Crystal record: Zn4PbGeO8 (F-43m)

Zn4PbGeO8 was modelled from Zn4SnGeO8 (F-43m; itself made from Zn2SnO4 by substitution) by replacing Sn by Pb.

We optimised the atoms and lattice with plane-wave r2SCAN in our DFT code, keeping the symmetry. We then ran the hybrid HSE06 (VASP) on the result. For comparison we relaxed it with PBEsol (VASP) and the machine-learned potential PET-MAD-S 1.6.

Computing times, on virtual CPUs of a shared AMD EPYC server
Method | k-points | One run
r2SCAN (our DFT code) | 6×6×6 | 51 s on 1 CPU
PBEsol (VASP) | 6×6×6 | not given
TASK (VASP) | 6×6×6 | not given
r2SCAN+rVV10 (our DFT code) | 6×6×6 | 37 s on 1 CPU
HSE06 (VASP) | 4×4×4 | not given
PET-MAD-S 1.6 | n/a | under 1 s on 1 CPU
One run is the wall time to compute the 14-atom cell from scratch, at fixed geometry with those k-points, plus any analysis of its bands, orbitals and charges, which differs between methods.

Spin-orbit coupling is left out of the properties listed below, though the crystal holds Pb.

The crystal is cubic (F-43m). Its primitive cell in extended XYZ format, in Å:
14
Lattice="0 4.2891 4.2891 4.2891 0 4.2891 4.2891 4.2891 0" pbc="T T T"
O 3.108 3.108 5.471
O 5.471 3.108 3.108
O 5.471 5.471 5.471
O 3.108 5.471 3.108
O 3.189 3.189 1.1
O 1.1 3.189 3.189
O 1.1 1.1 1.1
O 3.189 1.1 3.189
Zn 5.36 5.36 7.508
Zn 7.508 5.36 5.36
Zn 7.508 7.508 7.508
Zn 5.36 7.508 5.36
Ge 2.145 2.145 2.145
Pb 4.289 4.289 4.289

At 0 K, PBEsol finds no imaginary vibration at the zone centre.

Band gap (eV): r2SCAN gives 0.64, HSE06 gives 1.81, PBEsol gives 0.06
Formation energy (eV/atom): r2SCAN gives −1.476, PBEsol gives −1.366
Volume per atom (Å³): r2SCAN gives 11.27, PBEsol gives 11.32, PET-MAD-S 1.6 gives 11.28
Bulk modulus (GPa): PBEsol gives 161, PET-MAD-S 1.6 gives 163
Shear modulus (GPa): PBEsol gives 43, PET-MAD-S 1.6 gives 45
Debye temperature from elasticity (K): PBEsol gives 370, PET-MAD-S 1.6 gives 381

In r2SCAN the gap is indirect; the valence edge is mainly O p; the conduction edge is mainly Pb s, Zn s and O s.